Au2InGaSe4 (I-4)

Au2InGaSe4 was built from Cu2InGaSe4 (I-4) by replacing Cu by Au.

The geometry is from r2SCAN (our DFT code, 500 eV cutoff) under symmetry constraints. Values from the hybrid HISS+SOC (our DFT code), PBEsol (our DFT code) and the machine-learned potential PET-OMat-S+D3(BJ) follow a separate relaxation.

Computing times, on virtual CPUs of a shared AMD EPYC server
Method | k-points | One run
r2SCAN (our DFT code) | 6×6×6 | 86 s on 1 CPU
r2SCAN (GPAW) | 6×6×6 | not given
PBEsol (our DFT code) | 6×6×6 | 72 s on 1 CPU
r2SCAN+SOC (our DFT code) | 6×6×6 | 2.3 min on 12 CPUs
TASK (GPAW) | 6×6×6 | not given
HSE06 (our DFT code) | 3×3×3 | 3.7 min on 1 CPU
HISS+SOC (our DFT code) | 3×3×3 | 4.3 min on 4 CPUs
PET-OMat-S+D3(BJ) | n/a | under 1 s on 1 CPU
One run is the wall time to compute the 8-atom cell from scratch, at fixed geometry with those k-points, plus any analysis of its bands, orbitals and charges, which differs between methods. Semilocal runs correct the energies, forces and stresses of HSE06 (our DFT code) and HISS+SOC (our DFT code) for a coarse k-mesh, and a single run's time leaves them out.

A machine-learned potential finds that this structure, once disturbed, distorts and gains at least 51 meV per atom. HISS is a doubly range-separated hybrid on PBE, with exact exchange only at middle range.

Tetragonal, I-4 (No. 82), with a = 5.983 Å, c = 11.647 Å
Au 2a (0, 0, 0), 2d (1/2, 0, 1/4)
Ga 2c (0, 1/2, 1/4)
Se 8g (0.239, 0.264, 0.3687)
In 2b (0, 0, 1/2)

In has 4 Se at 2.62 Å; Ga has 4 Se at 2.44 Å; Au has 4 Se at 2.60 to 2.62 Å.

Band gap (eV): r2SCAN gives 0.00, HISS+SOC gives 0.43, PBEsol gives 0.00
Formation energy (eV/atom): r2SCAN gives −0.379, PBEsol gives −0.271, PET-OMat-S+D3(BJ) gives −0.255
Volume per atom (Å³): r2SCAN gives 26.06, HISS+SOC gives 25.48, PBEsol gives 25.59, PET-OMat-S+D3(BJ) gives 26.04
Harmonic-mean electron mass (m_e): HISS+SOC gives 0.050
Harmonic-mean hole mass (m_e): HISS+SOC gives 0.12
Highest TO phonon at Γ (cm⁻¹): r2SCAN gives 228, PBEsol gives 225, PET-OMat-S+D3(BJ) gives 226

It has no band gap in r2SCAN.

At 0 K, r2SCAN finds it unstable, with imaginary vibration at the zone centre (down to 27i cm⁻¹).